Relaxed structures: RbTiBr3

Biaxial strain was applied to RbTiBr3 in the (11-20) plane. Positive strain is tensile. The atoms and the rest of the lattice relaxed, so that the only stress is the imposed one.

RbTiBr3 (P63/mmc), -0.8% biaxial strain in the (11-20) plane, spin-polarized, relaxed in PBEsol (VASP):
{"group": "Cmcm", "cell": {"a": 7.61, "b": 12.993, "c": 5.73}, "sites": [["Br", "4c", 0, 0.1693, 0.75], ["Br", "8g", 0.2487, 0.4155, 0.75], ["Rb", "4c", 0, 0.3339, 0.25], ["Ti", "4a", 0, 0, 0]]}

RbTiBr3 (P63/mmc), -1.6% biaxial strain in the (11-20) plane, spin-polarized, relaxed in PBEsol (VASP):
{"group": "Cmcm", "cell": {"a": 7.665, "b": 12.888, "c": 5.683}, "sites": [["Br", "4c", 0, 0.1707, 0.75], ["Br", "8g", 0.2495, 0.4149, 0.75], ["Rb", "4c", 0, 0.3346, 0.25], ["Ti", "4a", 0, 0, 0]]}

RbTiBr3 (P63/mmc), -2.4% biaxial strain in the (11-20) plane, spin-polarized, relaxed in PBEsol (VASP):
{"group": "Cmcm", "cell": {"a": 7.729, "b": 12.783, "c": 5.637}, "sites": [["Br", "4c", 0, 0.1722, 0.75], ["Br", "8g", 0.2494, 0.0858, 0.25], ["Rb", "4c", 0, 0.3357, 0.25], ["Ti", "4a", 0, 0, 0]]}

RbTiBr3 (P63/mmc), -2.4% biaxial strain in the (11-20) plane, other dimensions held, spin-polarized, relaxed in PBEsol (VASP):
{"group": "Cmcm", "cell": {"a": 7.562, "b": 12.783, "c": 5.637}, "sites": [["Br", "4c", 0, 0.172, 0.75], ["Br", "8g", 0.2465, 0.4142, 0.75], ["Rb", "4c", 0, 0.3345, 0.25], ["Ti", "4a", 0, 0, 0]]}
